Relaxed structures: InAlP2

In InAlP2, every In atom was replaced by Ga or Sb. Each began in the structure of InAlP2, and the atoms and the lattice relaxed within its symmetry.

InAlP2 (P3m1), relaxed in WC (ABINIT):
{"group": "P3m1", "cell": {"a": 4.0, "c": 6.591}, "sites": [["Al", "1a", 0, 0, 0.9988], ["In", "1b", "1/3", "2/3", 0.5033], ["P", "1a", 0, 0, 0.3577], ["P", "1b", "1/3", "2/3", 0.8902]]}

InAlP2 (P3m1), relaxed in rSCAN (GPAW):
{"group": "P3m1", "cell": {"a": 4.005, "c": 6.604}, "sites": [["Al", "1a", 0, 0, 0.9996], ["In", "1b", "1/3", "2/3", 0.5029], ["P", "1a", 0, 0, 0.3576], ["P", "1b", "1/3", "2/3", 0.8899]]}

GaAlP2 (P3m1), relaxed in PBEsol (VASP):
{"group": "P3m1", "cell": {"a": 3.847, "c": 6.332}, "sites": [["Al", "1a", 0, 0, 0.9997], ["Ga", "1b", "1/3", "2/3", 0.501], ["P", "1a", 0, 0, 0.375], ["P", "1b", "1/3", "2/3", 0.8743]]}

GaAlP2 (P3m1), relaxed in WC (ABINIT):
{"group": "P3m1", "cell": {"a": 3.849, "c": 6.335}, "sites": [["Al", "1a", 0, 0, 0.9996], ["Ga", "1b", "1/3", "2/3", 0.5011], ["P", "1a", 0, 0, 0.3748], ["P", "1b", "1/3", "2/3", 0.8746]]}

GaAlP2 (P3m1), relaxed in rSCAN (GPAW):
{"group": "P3m1", "cell": {"a": 3.862, "c": 6.357}, "sites": [["Al", "1a", 0, 0, 0.9994], ["Ga", "1b", "1/3", "2/3", 0.5013], ["P", "1a", 0, 0, 0.3733], ["P", "1b", "1/3", "2/3", 0.8761]]}

SbAlP2 (P3m1), unstable to distortion according to a learned potential, relaxed in WC (ABINIT):
{"group": "P3m1", "cell": {"a": 3.837, "c": 7.919}, "sites": [["Al", "1a", 0, 0, 0.0073], ["P", "1a", 0, 0, 0.3215], ["P", "1b", "1/3", "2/3", 0.9244], ["Sb", "1b", "1/3", "2/3", 0.4968]]}

SbAlP2 (P3m1), unstable to distortion according to a learned potential, relaxed in rSCAN (GPAW):
{"group": "P3m1", "cell": {"a": 3.838, "c": 8.31}, "sites": [["Al", "1a", 0, 0, 0.0114], ["P", "1a", 0, 0, 0.3164], ["P", "1b", "1/3", "2/3", 0.9396], ["Sb", "1b", "1/3", "2/3", 0.4826]]}

GaAlP2 (P3m1), held on the lattice of InAlP2, relaxed in PBEsol (VASP):
{"group": "P3m1", "cell": {"a": 4.0, "c": 6.585}, "sites": [["Al", "1a", 0, 0, 0.9992], ["Ga", "1b", "1/3", "2/3", 0.5009], ["P", "1a", 0, 0, 0.3748], ["P", "1b", "1/3", "2/3", 0.8752]]}

GaAlP2 (P3m1), held on the lattice of InAlP2, relaxed in WC (ABINIT):
{"group": "P3m1", "cell": {"a": 4.0, "c": 6.591}, "sites": [["Al", "1a", 0, 0, 0.9992], ["Ga", "1b", "1/3", "2/3", 0.5009], ["P", "1a", 0, 0, 0.3745], ["P", "1b", "1/3", "2/3", 0.8753]]}

GaAlP2 (P3m1), held on the lattice of InAlP2, relaxed in rSCAN (GPAW):
{"group": "P3m1", "cell": {"a": 4.005, "c": 6.604}, "sites": [["Al", "1a", 0, 0, 0.9992], ["Ga", "1b", "1/3", "2/3", 0.501], ["P", "1a", 0, 0, 0.3735], ["P", "1b", "1/3", "2/3", 0.8762]]}
